Trigonal Mg3Cd4Se7 from first principles

Mg3Cd4Se7 was derived from Mg3Zn4Se7 (R3m; itself made from ZnSe by substitution) by replacing Zn by Cd.

Method
r2SCAN: meta-GGA DFT (our DFT code), gave the structure
HSE06: hybrid DFT (our DFT code), relaxed for itself
PBEsol: plane-wave DFT (our DFT code), relaxed for itself

Computing times, on virtual CPUs of a shared Intel Xeon server
Method | k-points | One run
r2SCAN (our DFT code) | 8×8×8 | 2.9 min on 6 CPUs
PBEsol (our DFT code) | 8×8×8 | 4.7 min on 2 CPUs
r2SCAN+SOC (our DFT code) | 8×8×8 | 4.4 min on 8 CPUs
HSE12 (our DFT code) | 4×4×4 | 2.3 min on 6 CPUs
HSE06 (our DFT code) | 4×4×4 | 1.7 min on 6 CPUs
One run is the wall time to compute the 14-atom cell from scratch, at fixed geometry with those k-points, plus any analysis of its bands, orbitals and charges, which differs between methods. Semilocal runs correct the energies, forces and stresses of HSE12 (our DFT code) and HSE06 (our DFT code) for a coarse k-mesh, and a single run's time leaves them out.

The HSE06 k-mesh is coarse, which can put its gap about 0.05 eV off.

Properties
Property | r2SCAN | HSE06 | PBEsol
Band gap (eV) | 1.46 | 1.88 | 0.90
Formation energy (eV/atom) | −1.061 | −1.041 | −0.843
Volume per atom (Å³) | 27.76 | 27.88 | 27.29
Bulk modulus (GPa) | 51 | n/a | 50
Harmonic-mean electron mass (m_e) | 0.159 | 0.162 | 0.109
Harmonic-mean hole mass (m_e) | 0.41 | 0.43 | 0.30

In r2SCAN the gap is direct; the valence edge is mainly Se p; the conduction edge is mainly Cd s and Se s. HLE16 in the program VASP disagrees on the harmonic-mean hole mass, giving 0.65 m_e.

Stability
At 0 K, PBEsol finds no imaginary vibration at the zone centre.

Structure
The crystal is trigonal (R3m). Its primitive cell in POSCAR format:
Mg3Cd4Se7
1.0
-4.2819 0 0
2.141 -3.7083 0
2.141 1.2361 24.4732
Mg Cd Se
3 4 7
Direct
0.9997 0.9999 0.9996
0.574 0.287 0.861
0.4251 0.7126 0.1377
0.1468 0.5734 0.7202
0.7157 0.8579 0.5736
0.2848 0.1424 0.4272
0.854 0.427 0.281
0.6443 0.3221 0.9664
0.2192 0.6096 0.8287
0.788 0.894 0.682
0.3571 0.1785 0.5356
0.9262 0.4631 0.3893
0.4952 0.7476 0.2428
0.0699 0.0349 0.1048

Mg has 4 Se at 2.57 to 2.60 Å; Cd has 4 Se at 2.64 to 2.66 Å.